Relaxed structures: SnSi3

A uniaxial stress strained SnSi3 along [1-100]. Positive strain is tensile. The atoms and the rest of the lattice relaxed, so that the only stress is the imposed one.

SnSi3 (P3m1), +1.2% uniaxial strain along [1-100], relaxed in r2SCAN (VASP):
{"group": "Cm", "cell": {"a": 7.054, "b": 4.013, "c": 6.678, "beta": 90.03}, "sites": [["Si", "2a", 0.0006, 0, 0.5449], ["Si", "2a", 0.3323, 0, 0.0828], ["Si", "2a", 0.333, 0, 0.4368], ["Sn", "2a", 0.0007, 0, 0.9355]]}

SnSi3 (P3m1), +1.2% uniaxial strain along [1-100], relaxed in PBEsol (VASP):
{"group": "Cm", "cell": {"a": 7.036, "b": 4.001, "c": 6.654, "beta": 90.02}, "sites": [["Si", "2a", 0.0008, 0, 0.5443], ["Si", "2a", 0.3322, 0, 0.0832], ["Si", "2a", 0.3329, 0, 0.4379], ["Sn", "2a", 0.0008, 0, 0.9347]]}

SnSi3 (P3m1), +1.2% uniaxial strain along [1-100], relaxed in LDA (CP2K):
{"group": "Cm", "cell": {"a": 6.97, "b": 3.96, "c": 6.583, "beta": 90.03}, "sites": [["Si", "2a", 0.0008, 0, 0.5456], ["Si", "2a", 0.3322, 0, 0.0813], ["Si", "2a", 0.3328, 0, 0.4373], ["Sn", "2a", 0.0009, 0, 0.9358]]}

SnSi3 (P3m1), +2.4% uniaxial strain along [1-100], relaxed in r2SCAN (VASP):
{"group": "Cm", "cell": {"a": 7.138, "b": 4.001, "c": 6.668, "beta": 90.07}, "sites": [["Si", "2a", 0.0013, 0, 0.5446], ["Si", "2a", 0.3313, 0, 0.0824], ["Si", "2a", 0.3327, 0, 0.437], ["Sn", "2a", 0.0015, 0, 0.936]]}

SnSi3 (P3m1), +2.4% uniaxial strain along [1-100], relaxed in PBEsol (VASP):
{"group": "Cm", "cell": {"a": 7.119, "b": 3.989, "c": 6.643, "beta": 90.06}, "sites": [["Si", "2a", 0.0014, 0, 0.544], ["Si", "2a", 0.3312, 0, 0.0826], ["Si", "2a", 0.3324, 0, 0.438], ["Sn", "2a", 0.0016, 0, 0.9354]]}

SnSi3 (P3m1), +2.4% uniaxial strain along [1-100], relaxed in LDA (CP2K):
{"group": "Cm", "cell": {"a": 7.052, "b": 3.95, "c": 6.573, "beta": 90.05}, "sites": [["Si", "2a", 0.0014, 0, 0.5454], ["Si", "2a", 0.3312, 0, 0.0807], ["Si", "2a", 0.3325, 0, 0.4375], ["Sn", "2a", 0.0016, 0, 0.9364]]}

SnSi3 (P3m1), +3.6% uniaxial strain along [1-100], relaxed in r2SCAN (VASP):
{"group": "Cm", "cell": {"a": 7.221, "b": 3.99, "c": 6.658, "beta": 90.1}, "sites": [["Si", "2a", 0.0017, 0, 0.5444], ["Si", "2a", 0.3303, 0, 0.0819], ["Si", "2a", 0.3324, 0, 0.4372], ["Sn", "2a", 0.0021, 0, 0.9365]]}

SnSi3 (P3m1), +3.6% uniaxial strain along [1-100], relaxed in PBEsol (VASP):
{"group": "Cm", "cell": {"a": 7.203, "b": 3.964, "c": 6.635, "beta": 90.16}, "sites": [["Si", "2a", 0.0024, 0, 0.5434], ["Si", "2a", 0.3297, 0, 0.0828], ["Si", "2a", 0.3317, 0, 0.4387], ["Sn", "2a", 0.0029, 0, 0.9352]]}

SnSi3 (P3m1), +3.6% uniaxial strain along [1-100], relaxed in LDA (CP2K):
{"group": "Cm", "cell": {"a": 7.135, "b": 3.937, "c": 6.561, "beta": 90.09}, "sites": [["Si", "2a", 0.002, 0, 0.545], ["Si", "2a", 0.3302, 0, 0.0804], ["Si", "2a", 0.3321, 0, 0.4378], ["Sn", "2a", 0.0023, 0, 0.9368]]}

SnSi3 (P3m1), +3.6% uniaxial strain along [1-100], other dimensions held, relaxed in r2SCAN (VASP):
{"group": "Cm", "cell": {"a": 7.221, "b": 4.024, "c": 6.687, "beta": 90.0}, "sites": [["Si", "2a", 0.0012, 0, 0.4554], ["Si", "2a", 0.331, 0, 0.9183], ["Si", "2a", 0.3327, 0, 0.5631], ["Sn", "2a", 0.0018, 0, 0.0632]]}

SnSi3 (P3m1), +3.6% uniaxial strain along [1-100], other dimensions held, relaxed in PBEsol (VASP):
{"group": "Cm", "cell": {"a": 7.202, "b": 4.014, "c": 6.666, "beta": 90.0}, "sites": [["Si", "2a", 0.0014, 0, 0.4559], ["Si", "2a", 0.3309, 0, 0.9183], ["Si", "2a", 0.3324, 0, 0.5622], ["Sn", "2a", 0.002, 0, 0.0636]]}

SnSi3 (P3m1), +3.6% uniaxial strain along [1-100], other dimensions held, relaxed in LDA (CP2K):
{"group": "Cm", "cell": {"a": 7.135, "b": 3.976, "c": 6.593, "beta": 90.0}, "sites": [["Si", "2a", 0.0014, 0, 0.4547], ["Si", "2a", 0.331, 0, 0.92], ["Si", "2a", 0.3325, 0, 0.5626], ["Sn", "2a", 0.0018, 0, 0.0628]]}
